Relaxed structures: WGeSi

Films of WGeSi with (100) faces were cut to different thicknesses. Each has the bulk's composition, and bare surfaces. The in-plane lattice was held at the bulk's, and all atoms relaxed.

The (100) surface of WGeSi (I4mm), 4.9 Å film, relaxed in r2SCAN:
9
Lattice="3.2677 0 0 0 7.9933 0 0 0 16.2533" pbc="T T F"
Ge 1.634 6.675 6.346
Si 1.634 1.269 6.5
W 1.634 4.025 6.92
W 0 0.002 8.127
Ge 0 2.472 8.127
Si 0 5.562 8.127
W 1.634 4.025 9.333
Si 1.634 1.269 9.753
Ge 1.634 6.675 9.908

The (100) surface of WGeSi (I4mm), 6.5 Å film, relaxed in r2SCAN:
12
Lattice="3.2677 0 0 0 7.9933 0 0 0 17.88" pbc="T T F"
Ge 1.634 6.578 6.373
Si 1.634 1.406 6.572
W 1.634 3.999 6.688
W 0 0.011 8.117
Si 0 5.346 8.058
Ge 0 2.642 8.16
Ge 1.634 6.639 9.72
Si 1.634 1.35 9.822
W 1.634 4.008 9.763
W 0 0.002 11.192
Si 0 5.403 11.308
Ge 0 2.582 11.507

The (100) surface of WGeSi (I4mm), 8.1 Å film, relaxed in r2SCAN:
15
Lattice="3.2677 0 0 0 7.9933 0 0 0 19.5067" pbc="T T F"
Ge 1.634 6.613 6.403
Si 1.634 1.372 6.559
W 1.634 4.01 6.723
W 0 0.012 8.144
Ge 0 2.646 8.123
Si 0 5.354 8.063
Si 1.634 1.283 9.753
W 1.634 4.009 9.753
Ge 1.634 6.65 9.753
W 0 0.012 11.363
Ge 0 2.646 11.383
Si 0 5.354 11.444
W 1.634 4.01 12.784
Si 1.634 1.372 12.948
Ge 1.634 6.613 13.104

The (100) surface of WGeSi (I4mm), 9.8 Å film, relaxed in r2SCAN:
18
Lattice="3.2677 0 0 0 7.9933 0 0 0 21.1334" pbc="T T F"
Ge 1.634 6.595 6.392
Si 1.634 1.398 6.551
W 1.634 4 6.68
Si 0 5.337 8.05
W 0 0.016 8.125
Ge 0 2.657 8.128
Si 1.634 1.299 9.739
Ge 1.634 6.653 9.721
W 1.634 4.018 9.783
W 0 0.022 11.35
Ge 0 2.656 11.412
Si 0 5.295 11.394
W 1.634 4.013 13.008
Ge 1.634 6.653 13.005
Si 1.634 1.341 13.083
W 0 0.004 14.454
Si 0 5.395 14.582
Ge 0 2.598 14.741
